La2AuSi2 (C2/m)

La2AuSi2 was built from La2AgSi2 (C2/m) by replacing Ag by Au.

Method
r2SCAN: meta-GGA DFT (VASP), gave the structure
HSE06: hybrid DFT (VASP), at the r2SCAN geometry
PBEsol: plane-wave DFT (VASP), relaxed for itself
PET-OMAD-S: machine-learned potential, relaxed for itself

Computing times, on virtual CPUs of a shared Intel Xeon server
Method | k-points | One run
r2SCAN (VASP) | 8×8×4 | 3.7 min on 16 CPUs
PBEsol (VASP) | 8×8×4 | 3.2 min on 8 CPUs
r2SCAN-L (VASP) | 8×8×4 | 15 min on 16 CPUs
HSE06 (VASP) | 8×8×4 | 1.8 h on 16 CPUs
PET-OMAD-S | n/a | under 1 s on 1 CPU
One run is the wall time to compute the 10-atom cell from scratch, at fixed geometry with those k-points, plus any analysis of its bands, orbitals and charges, which differs between methods. HSE06 (VASP) takes its exact exchange from every second k-point along each axis.

HSE06 tends to make a metal's bands too wide and its moments too large, so a GGA is often nearer to measurement. The density of states is a broadened average over interpolated bands, and can be 20% or more from the value at the Fermi level itself.

Structure
The crystal is monoclinic (C2/m). Its primitive cell in fractional coordinates:
a, b, c = 6.079, 6.079, 11.065 Å; α, β, γ = 116.26°, 116.26°, 42.34°
Si 0.0334 0.0334 0.9137
Si 0.9666 0.9666 0.0863
Si 0.3967 0.3967 0.3901
Si 0.6033 0.6033 0.6099
Au 0.4486 0.4486 0.1865
Au 0.5514 0.5514 0.8135
La 0.1139 0.1139 0.4134
La 0.8861 0.8861 0.5866
La 0.2835 0.2835 0.8503
La 0.7165 0.7165 0.1497

Properties
Property | r2SCAN | HSE06 | PBEsol | PET-OMAD-S
Formation energy (eV/atom) | −0.869 | n/a | −0.822 | −0.859
Volume per atom (Å³) | 24.24 | n/a | 23.27 | 23.22
Bulk modulus (GPa) | n/a | n/a | n/a | 68
Density of states within 0.4 eV of E_F (states/eV per atom) | 0.63 | 0.50 | 0.66 | n/a

It has no band gap in r2SCAN. It has none in HSE06 either.

Stability
At 0 K, PET-OMAD-S finds no imaginary vibration in a supercell of 40 atoms.